Mo4Se3Te5 (Cm)

The starting structure is that of MoTe2 (P6_3/mmc), with 3/8 of the Te replaced by Se in one ordered arrangement.

We optimised the atoms and lattice with plane-wave rVV10 in the DFT code, keeping the symmetry.

Computing times, on virtual CPUs of a shared Intel Xeon (Granite Rapids) server
Method | k-points | One run
rVV10 | 7×5×7 | 98 s on 12 CPUs
r2SCAN | 7×5×7 | 5.3 min on 2 CPUs
One run is the wall time to compute the 12-atom cell from scratch, at fixed geometry with those k-points, plus any analysis of its bands, orbitals and charges, which differs between methods.

The geometry comes from the rVV10 functional, which tends to make lattice constants too large, by up to about 3%.

Property | rVV10
Formation energy (eV/atom) | −0.321

The crystal is monoclinic (Cm). Its primitive cell in extended XYZ format, in Å:
12
Lattice="0 3.5072 0 -1.2884 0 5.9285 13.0308 -1.7536 5.749" pbc="T T T"
Se 7.756 0 5.642
Se 3.991 1.754 6.042
Se 11.021 0 6.343
Mo 3.27 1.754 1.72
Mo 8.509 0 10.003
Mo 2.596 0 4.75
Mo 9.194 1.754 6.901
Te 6.96 1.754 8.54
Te 1.245 0 2.348
Te 4.844 0 3.146
Te 10.525 1.754 9.326
Te 0.542 1.754 5.305